Relaxed structures: HfZrPtTe6

One point defect at a time was put into HfZrPtTe6: Te vacancy (site 4 of 6); Te vacancy (site 5 of 6). The perfect cell has 36 atoms. Its lattice was held, and the atoms relaxed.

HfZrPtTe6 (P3m1), relaxed in r2SCAN+D3(BJ):
{"group": "P3m1", "cell": {"a": 3.986, "c": 19.015}, "sites": [["Hf", "1a", 0, 0, 0.6578], ["Pt", "1a", 0, 0, 0.3322], ["Te", "1b", "1/3", "2/3", 0.1033], ["Te", "1b", "1/3", "2/3", 0.4048], ["Te", "1b", "1/3", "2/3", 0.7489], ["Te", "1c", "2/3", "1/3", 0.2597], ["Te", "1c", "2/3", "1/3", 0.5662], ["Te", "1c", "2/3", "1/3", 0.9171], ["Zr", "1a", 0, 0, 0.0099]]}

HfZrPtTe6 (P3m1), relaxed in rVV10:
{"group": "P3m1", "cell": {"a": 4.044, "c": 19.061}, "sites": [["Hf", "1a", 0, 0, 0.3418], ["Pt", "1a", 0, 0, 0.6674], ["Te", "1b", "1/3", "2/3", 0.0846], ["Te", "1b", "1/3", "2/3", 0.4346], ["Te", "1b", "1/3", "2/3", 0.7419], ["Te", "1c", "2/3", "1/3", 0.2496], ["Te", "1c", "2/3", "1/3", 0.5928], ["Te", "1c", "2/3", "1/3", 0.8964], ["Zr", "1a", 0, 0, 0.9909]]}

A neutral Te vacancy (site 4 of 6) in HfZrPtTe6 (P3m1), 36-atom cell, relaxed in r2SCAN+D3(BJ):
{"group": "P3m1", "cell": {"a": 7.972, "c": 19.015}, "sites": [["Hf", "1c", "2/3", "1/3", 0.3434], ["Hf", "3d", 0.1665, 0.333, 0.343], ["Pt", "1c", "2/3", "1/3", 0.6663], ["Pt", "3d", 0.1734, 0.3468, 0.6708], ["Te", "1a", 0, 0, 0.2516], ["Te", "1a", 0, 0, 0.8959], ["Te", "1b", "1/3", "2/3", 0.0823], ["Te", "1b", "1/3", "2/3", 0.4343], ["Te", "1b", "1/3", "2/3", 0.7456], ["Te", "3d", 0.0011, 0.5006, 0.8954], ["Te", "3d", 0.0035, 0.5017, 0.5952], ["Te", "3d", 0.3293, 0.1646, 0.7367], ["Te", "3d", 0.3324, 0.1662, 0.4351], ["Te", "3d", 0.3345, 0.1673, 0.0817], ["Te", "3d", 0.5002, 0.0004, 0.2521], ["Zr", "1c", "2/3", "1/3", 0.989], ["Zr", "3d", 0.1665, 0.333, 0.9895]]}

A neutral Te vacancy (site 4 of 6) in HfZrPtTe6 (P3m1), 36-atom cell, relaxed in rVV10:
{"group": "P3m1", "cell": {"a": 8.088, "c": 19.061}, "sites": [["Hf", "1c", "2/3", "1/3", 0.3429], ["Hf", "3d", 0.1664, 0.3328, 0.3426], ["Pt", "1c", "2/3", "1/3", 0.6656], ["Pt", "3d", 0.1728, 0.3456, 0.6698], ["Te", "1a", 0, 0, 0.25], ["Te", "1a", 0, 0, 0.8959], ["Te", "1b", "1/3", "2/3", 0.0843], ["Te", "1b", "1/3", "2/3", 0.4349], ["Te", "1b", "1/3", "2/3", 0.7469], ["Te", "3d", 0.001, 0.5005, 0.8955], ["Te", "3d", 0.0032, 0.5016, 0.5923], ["Te", "3d", 0.3292, 0.1646, 0.7379], ["Te", "3d", 0.3322, 0.1661, 0.4358], ["Te", "3d", 0.3345, 0.1672, 0.0837], ["Te", "3d", 0.5002, 0.0004, 0.2507], ["Zr", "1c", "2/3", "1/3", 0.9903], ["Zr", "3d", 0.1665, 0.3329, 0.9906]]}

A neutral Te vacancy (site 5 of 6) in HfZrPtTe6 (P3m1), 36-atom cell, relaxed in r2SCAN+D3(BJ):
{"group": "P3m1", "cell": {"a": 7.972, "c": 19.015}, "sites": [["Hf", "1b", "1/3", "2/3", 0.3437], ["Hf", "3d", 0.3331, 0.1666, 0.3433], ["Pt", "1b", "1/3", "2/3", 0.6685], ["Pt", "3d", 0.3468, 0.1734, 0.6639], ["Te", "1a", 0, 0, 0.0826], ["Te", "1a", 0, 0, 0.435], ["Te", "1c", "2/3", "1/3", 0.2522], ["Te", "1c", "2/3", "1/3", 0.5895], ["Te", "1c", "2/3", "1/3", 0.8964], ["Te", "3d", 0.0004, 0.5002, 0.0821], ["Te", "3d", 0.1647, 0.3294, 0.598], ["Te", "3d", 0.1661, 0.3323, 0.8958], ["Te", "3d", 0.1672, 0.3344, 0.2527], ["Te", "3d", 0.5005, 0.001, 0.4355], ["Te", "3d", 0.5017, 0.0035, 0.7396], ["Zr", "1b", "1/3", "2/3", 0.9893], ["Zr", "3d", 0.333, 0.1665, 0.9895]]}

A neutral Te vacancy (site 5 of 6) in HfZrPtTe6 (P3m1), 36-atom cell, relaxed in rVV10:
{"group": "P3m1", "cell": {"a": 8.088, "c": 19.061}, "sites": [["Hf", "1b", "1/3", "2/3", 0.3427], ["Hf", "3d", 0.3331, 0.1665, 0.3424], ["Pt", "1b", "1/3", "2/3", 0.6686], ["Pt", "3d", 0.3456, 0.1728, 0.6642], ["Te", "1a", 0, 0, 0.0843], ["Te", "1a", 0, 0, 0.4355], ["Te", "1c", "2/3", "1/3", 0.2503], ["Te", "1c", "2/3", "1/3", 0.5874], ["Te", "1c", "2/3", "1/3", 0.8963], ["Te", "3d", 0.0003, 0.5001, 0.0837], ["Te", "3d", 0.1647, 0.3294, 0.5962], ["Te", "3d", 0.1661, 0.3322, 0.8955], ["Te", "3d", 0.1672, 0.3344, 0.2509], ["Te", "3d", 0.5005, 0.0009, 0.4359], ["Te", "3d", 0.5016, 0.0032, 0.7418], ["Zr", "1b", "1/3", "2/3", 0.9902], ["Zr", "3d", 0.3328, 0.1664, 0.9902]]}
